Relaxed structures from a DFT study of Sn on Si's site in Si (Fd-3m)

They can include metastable forms and reference structures, such as a clean host or a free molecule. Learned potentials proposed many of the starting structures, and made any amorphous part.

A periodic cell (Si53Sn), relaxed in r2SCAN:
54
Lattice="8.1665 -8.1665 0 8.1665 0 8.1665 0 -8.1665 8.1665" pbc="T T T"
Si 4.765 -3.402 2.035
Si 7.402 -6.042 2.127
Si 2.127 -0.763 2.127
Si 8.841 -10.222 3.42
Si 6.109 -7.492 3.419
Si 3.404 -4.763 3.405
Si 7.487 -8.845 4.761
Si 4.768 -6.127 4.755
Si 10.207 -6.124 4.762
Si 2.04 -3.398 4.754
Si 7.489 -3.404 4.755
Si 4.763 -0.677 4.755
Si 8.851 -12.906 6.103
Si 6.124 -10.209 6.126
Si 11.571 -10.208 6.123
Si 3.427 -7.483 6.104
Si 8.848 -7.486 6.128
Si 6.124 -4.761 6.124
Si 2.149 -6.018 7.382
Si 7.383 -0.781 7.384
Si 7.488 -11.569 7.483
Si 4.766 -8.844 7.483
Si 10.211 -8.848 7.478
Si 7.485 -6.122 7.477
Si 12.93 -6.125 7.483
Si 4.764 -3.401 7.481
Si 10.207 -3.401 7.483
Sn 8.851 -15.649 8.824
Si 8.848 -10.205 8.847
Si 6.129 -7.484 8.847
Si 11.566 -7.485 8.847
Si 8.847 -4.766 8.847
Si 6.107 -12.912 8.851
Si 11.592 -12.908 8.854
Si 3.422 -10.225 8.851
Si 14.272 -10.227 8.852
Si 10.207 -11.566 10.202
Si 7.485 -8.848 10.203
Si 12.928 -8.845 10.2
Si 4.768 -6.126 10.202
Si 10.21 -6.122 10.204
Si 7.489 -3.403 10.201
Si 11.587 -15.645 11.588
Si 8.852 -12.913 11.587
Si 14.294 -12.931 11.572
Si 6.126 -10.208 11.57
Si 11.568 -10.206 11.573
Si 8.847 -7.486 11.566
Si 12.931 -11.569 12.925
Si 10.206 -8.842 12.926
Si 7.491 -6.126 12.926
Si 14.269 -15.652 14.27
Si 11.57 -12.928 14.294
Si 8.845 -10.229 14.269

A periodic cell (Si127Sn), relaxed in r2SCAN:
128
Lattice="10.8887 -10.8887 0 10.8887 0 10.8887 0 -10.8887 10.8887" pbc="T T T"
Si 7.471 -6.11 2.04
Si 4.779 -3.418 2.04
Si 10.11 -8.747 2.138
Si 2.141 -0.779 2.138
Si 11.572 -12.957 3.43
Si 8.82 -10.204 3.43
Si 6.123 -7.484 3.402
Si 3.404 -4.765 3.403
Si 10.209 -11.568 4.764
Si 7.471 -8.846 4.778
Si 12.93 -8.847 4.765
Si 4.764 -6.125 4.765
Si 10.207 -6.11 4.778
Si 2.042 -3.418 4.778
Si 7.486 -3.402 4.764
Si 4.779 -0.681 4.779
Si 11.563 -15.65 6.123
Si 8.848 -12.93 6.125
Si 14.292 -12.93 6.126
Si 6.127 -10.214 6.123
Si 11.569 -10.208 6.125
Si 3.404 -7.484 6.126
Si 8.846 -7.485 6.126
Si 6.125 -4.763 6.125
Si 10.208 -14.289 7.489
Si 7.488 -11.57 7.489
Si 12.93 -11.569 7.485
Si 4.781 -8.849 7.469
Si 10.208 -8.847 7.486
Si 15.65 -8.846 7.489
Si 2.039 -6.108 7.47
Si 7.486 -6.125 7.486
Si 12.931 -6.127 7.489
Si 4.764 -3.402 7.486
Si 10.21 -3.42 7.469
Si 7.469 -0.678 7.469
Si 11.571 -18.347 8.819
Si 8.847 -15.653 8.848
Si 14.292 -15.652 8.845
Si 6.125 -12.93 8.848
Si 11.571 -12.929 8.848
Si 17.014 -12.931 8.845
Si 3.43 -10.205 8.819
Si 8.848 -10.206 8.848
Si 14.29 -10.209 8.848
Si 6.125 -7.485 8.845
Si 11.568 -7.487 8.849
Si 8.846 -4.764 8.844
Si 2.136 -8.752 10.112
Si 10.114 -0.775 10.11
Si 10.211 -17.011 10.21
Si 7.488 -14.289 10.209
Si 12.931 -14.292 10.207
Si 4.766 -11.566 10.21
Si 10.208 -11.569 10.208
Si 15.654 -11.57 10.207
Si 7.485 -8.846 10.207
Si 12.931 -8.847 10.209
Si 18.372 -8.85 10.209
Si 4.78 -6.108 10.209
Si 10.207 -6.123 10.207
Si 15.65 -6.127 10.209
Si 7.47 -3.419 10.208
Si 12.928 -3.404 10.209
Sn 11.569 -21.097 11.571
Si 8.819 -18.346 11.568
Si 14.319 -18.347 11.564
Si 6.125 -15.652 11.563
Si 11.571 -15.651 11.57
Si 17.014 -15.652 11.576
Si 3.431 -12.958 11.569
Si 19.708 -12.957 11.563
Si 8.849 -12.928 11.571
Si 14.29 -12.928 11.567
Si 6.126 -10.206 11.57
Si 11.569 -10.208 11.568
Si 17.013 -10.211 11.57
Si 8.849 -7.487 11.567
Si 14.29 -7.487 11.572
Si 11.567 -4.764 11.57
Si 12.93 -17.014 12.929
Si 10.208 -14.292 12.931
Si 15.649 -14.288 12.931
Si 7.485 -11.569 12.931
Si 12.93 -11.568 12.93
Si 18.376 -11.569 12.93
Si 4.763 -8.847 12.929
Si 10.209 -8.847 12.93
Si 15.654 -8.848 12.93
Si 7.489 -6.128 12.931
Si 12.93 -6.123 12.93
Si 10.208 -3.401 12.929
Si 14.319 -21.099 14.319
Si 17.015 -18.376 14.291
Si 11.567 -18.347 14.319
Si 8.845 -15.651 14.291
Si 14.29 -15.652 14.291
Si 19.737 -15.653 14.291
Si 6.126 -12.932 14.291
Si 11.567 -12.928 14.289
Si 17.013 -12.929 14.291
Si 8.849 -10.21 14.289
Si 14.289 -10.206 14.29
Si 11.572 -7.488 14.29
Si 15.651 -17.014 15.651
Si 12.93 -14.288 15.65
Si 18.376 -14.29 15.651
Si 10.207 -11.57 15.654
Si 15.65 -11.568 15.65
Si 7.489 -8.848 15.65
Si 12.931 -8.846 15.655
Si 10.209 -6.128 15.65
Si 17.011 -21.09 17.012
Si 14.291 -18.374 17.014
Si 19.736 -18.375 17.013
Si 11.575 -15.655 17.012
Si 17.013 -15.652 17.011
Si 8.846 -12.931 17.014
Si 14.291 -12.929 17.013
Si 11.569 -10.208 17.011
Si 18.375 -17.013 18.374
Si 15.653 -14.29 18.374
Si 12.929 -11.567 18.374
Si 10.21 -8.849 18.373
Si 19.708 -21.099 19.707
Si 17.014 -18.374 19.736
Si 14.292 -15.651 19.736
Si 11.566 -12.959 19.707

A periodic cell (Si53Sn), relaxed in HSE06:
54
Lattice="8.1665 -8.1665 0 8.1665 0 8.1665 0 -8.1665 8.1665" pbc="T T T"
Si 4.765 -3.402 2.035
Si 7.402 -6.042 2.127
Si 2.127 -0.763 2.127
Si 8.841 -10.222 3.42
Si 6.109 -7.492 3.419
Si 3.404 -4.763 3.405
Si 7.487 -8.845 4.761
Si 4.768 -6.127 4.755
Si 10.207 -6.124 4.762
Si 2.04 -3.398 4.754
Si 7.489 -3.404 4.755
Si 4.763 -0.677 4.755
Si 8.851 -12.906 6.103
Si 6.124 -10.209 6.126
Si 11.571 -10.208 6.123
Si 3.427 -7.483 6.104
Si 8.848 -7.486 6.128
Si 6.124 -4.761 6.124
Si 2.149 -6.018 7.382
Si 7.383 -0.781 7.384
Si 7.488 -11.569 7.483
Si 4.766 -8.844 7.483
Si 10.211 -8.848 7.478
Si 7.485 -6.122 7.477
Si 12.93 -6.125 7.483
Si 4.764 -3.401 7.481
Si 10.207 -3.401 7.483
Sn 8.851 -15.649 8.824
Si 8.848 -10.205 8.847
Si 6.129 -7.484 8.847
Si 11.566 -7.485 8.847
Si 8.847 -4.766 8.847
Si 6.107 -12.912 8.851
Si 11.592 -12.908 8.854
Si 3.422 -10.225 8.851
Si 14.272 -10.227 8.852
Si 10.207 -11.566 10.202
Si 7.485 -8.848 10.203
Si 12.928 -8.845 10.2
Si 4.768 -6.126 10.202
Si 10.21 -6.122 10.204
Si 7.489 -3.403 10.201
Si 11.587 -15.645 11.588
Si 8.852 -12.913 11.587
Si 14.294 -12.931 11.572
Si 6.126 -10.208 11.57
Si 11.568 -10.206 11.573
Si 8.847 -7.486 11.566
Si 12.931 -11.569 12.925
Si 10.206 -8.842 12.926
Si 7.491 -6.126 12.926
Si 14.269 -15.652 14.27
Si 11.57 -12.928 14.294
Si 8.845 -10.229 14.269

A periodic cell (Si53Sn), relaxed in DD-RSH-CAM:
54
Lattice="8.1665 -8.1665 0 8.1665 0 8.1665 0 -8.1665 8.1665" pbc="T T T"
Si 4.765 -3.402 2.035
Si 7.402 -6.042 2.127
Si 2.127 -0.763 2.127
Si 8.841 -10.222 3.42
Si 6.109 -7.492 3.419
Si 3.404 -4.763 3.405
Si 7.487 -8.845 4.761
Si 4.768 -6.127 4.755
Si 10.207 -6.124 4.762
Si 2.04 -3.398 4.754
Si 7.489 -3.404 4.755
Si 4.763 -0.677 4.755
Si 8.851 -12.906 6.103
Si 6.124 -10.209 6.126
Si 11.571 -10.208 6.123
Si 3.427 -7.483 6.104
Si 8.848 -7.486 6.128
Si 6.124 -4.761 6.124
Si 2.149 -6.018 7.382
Si 7.383 -0.781 7.384
Si 7.488 -11.569 7.483
Si 4.766 -8.844 7.483
Si 10.211 -8.848 7.478
Si 7.485 -6.122 7.477
Si 12.93 -6.125 7.483
Si 4.764 -3.401 7.481
Si 10.207 -3.401 7.483
Sn 8.851 -15.649 8.824
Si 8.848 -10.205 8.847
Si 6.129 -7.484 8.847
Si 11.566 -7.485 8.847
Si 8.847 -4.766 8.847
Si 6.107 -12.912 8.851
Si 11.592 -12.908 8.854
Si 3.422 -10.225 8.851
Si 14.272 -10.227 8.852
Si 10.207 -11.566 10.202
Si 7.485 -8.848 10.203
Si 12.928 -8.845 10.2
Si 4.768 -6.126 10.202
Si 10.21 -6.122 10.204
Si 7.489 -3.403 10.201
Si 11.587 -15.645 11.588
Si 8.852 -12.913 11.587
Si 14.294 -12.931 11.572
Si 6.126 -10.208 11.57
Si 11.568 -10.206 11.573
Si 8.847 -7.486 11.566
Si 12.931 -11.569 12.925
Si 10.206 -8.842 12.926
Si 7.491 -6.126 12.926
Si 14.269 -15.652 14.27
Si 11.57 -12.928 14.294
Si 8.845 -10.229 14.269
